Computed properties of Sc3Fe2Ru6Ni (R-3m)

Sc3Fe2Ru6Ni was built from Y3Fe2Co6Ni (R-3m) by replacing Y by Sc, then replacing Co by Ru.

VASP relaxed the cell in PBEsol, with PBE PAW potentials (Sc_sv, Fe, Ni, Ru_pv), a 500 eV cutoff, Gaussian smearing of 0.1 eV. A copy was also relaxed with the machine-learned potential PET-OMat-S and r2SCAN (VASP).

Computing times, on virtual CPUs of a shared Intel Xeon server
Method | k-points | One run
PBEsol (VASP) | 8×8×8 | not given
r2SCAN (VASP) | 8×8×8 | not given
PET-OMat-S | n/a | under 1 s on 1 CPU
PBEsol+DMFT (w2dynamics) | 8×8×8 | 10 min on 16 CPUs
One run is the wall time to compute the 12-atom cell from scratch, at fixed geometry with those k-points, plus any analysis of its bands, orbitals and charges, which differs between methods. DMFT's k-points and times are for primitive cells, which can have fewer atoms, and one run covers its bands and all the iterations of its loop.

The density of states is a broadened average over interpolated bands, and can be 20% or more from the value at the Fermi level itself. Bulk Sc3Fe2Ru6Ni was computed with parallel spins. At its relaxed geometry under PBEsol, one antiparallel start ends about 175 meV per magnetic atom higher, and no other order was tried.

data_Sc3Fe2Ru6Ni
_symmetry_space_group_name_H-M 'R-3m'
_symmetry_Int_Tables_number 166
_cell_length_a 5.038
_cell_length_b 5.038
_cell_length_c 24.466
_cell_angle_alpha 90
_cell_angle_beta 90
_cell_angle_gamma 120
loop_
_atom_site_label
_atom_site_fract_x
_atom_site_fract_y
_atom_site_fract_z
Fe1 0 0 0.3348
Ru1 0.5015 0.0031 0.0825
Ni1 0 0 0.5
Sc1 0 0 0
Sc2 0 0 0.1401

Property | Method and value
Formation energy (eV/atom) | PBEsol gives −0.158, PET-OMat-S gives −0.162
Spin moment per atom (μB) | PBEsol gives 0.31, r2SCAN gives 0.48
Volume per atom (Å³) | PBEsol gives 14.94, PET-OMat-S gives 15.51
Bulk modulus (GPa) | PET-OMat-S gives 174
Density of states within 0.4 eV of E_F (states/eV per atom) | PBEsol gives 1.13, r2SCAN gives 1.00

It has no band gap in PBEsol, and the states at the Fermi level are mainly Ru d and Fe d. Dynamical mean-field theory (PBEsol+DMFT in w2dynamics; U = 6.6 eV and J = 0.82 eV on Fe d; U = 8.5 eV and J = 0.93 eV on Ni d; U = 4.7 eV and J = 0.62 eV on Ru d) describes the paramagnet at 600 K. Such results depend on U and J. The paramagnet is a metal whose quasiparticles are damped, so its mass enhancement is rough. It has a mass enhancement of 2.1 and unscreened d moments of up to 1.4 μB.

At 0 K, PET-OMat-S finds no imaginary vibration in a supercell of 48 atoms.